Orthorhombic In5PAs4 from first principles

In5PAs4 was built from Ga5PAs4 (Imm2; itself made from GaAs by substitution) by replacing Ga by In.

r2SCAN: meta-GGA DFT (VASP), gave the structure
HSE03: hybrid DFT (VASP), at the r2SCAN geometry
PBEsol: plane-wave DFT (VASP), relaxed for itself

Computing times, on virtual CPUs of a shared Intel Xeon server
Method | k-points | One run
r2SCAN (VASP) | 6×6×6 | 3.8 min on 4 CPUs
PBEsol (VASP) | 6×6×6 | 3.7 min on 2 CPUs
LAK (VASP) | 6×6×6 | 12 min on 2 CPUs
HSE03 (VASP) | 3×3×3 | 2.9 min on 16 CPUs
One run is the wall time to compute the 10-atom cell from scratch, at fixed geometry with those k-points, plus any analysis of its bands, orbitals and charges, which differs between methods.

The formation energy's elemental references include orthorhombic P.

The crystal is orthorhombic (Imm2). Its primitive cell in extended XYZ format, in Å:
10
Lattice="0 -4.2932 0 0 0 6.0627 -10.7284 2.1466 3.0313" pbc="T T T"
P 0 -2.147 4.551
In 0 0 5.991
In -2.08 -2.147 3.049
In -4.296 0 6.081
In -6.433 -2.147 3.05
In -8.648 0 6.08
As -2.116 0 1.512
As -4.261 -2.147 4.549
As -6.468 0 7.58
As -8.612 -2.147 4.544

At 0 K, PBEsol finds no imaginary vibration at the zone centre.

Method | Band gap (eV) | Formation energy (eV/atom) | Volume per atom (Å³) | Bulk modulus (GPa)
r2SCAN | 0.24 | −0.386 | 27.92 | n/a
HSE03 | 0.41 | n/a | n/a | n/a
PBEsol | 0.00 | −0.194 | 27.66 | 58

The r2SCAN gap is so narrow that the bands may be crossed or inverted. LAK in the program VASP disagrees on the band gap, giving 0.71 eV.

The measured band gap is 0.564 eV at 0 K (Wei, 2011; on samples of about this composition whose sites are disordered), while HSE03 gives 0.41 eV.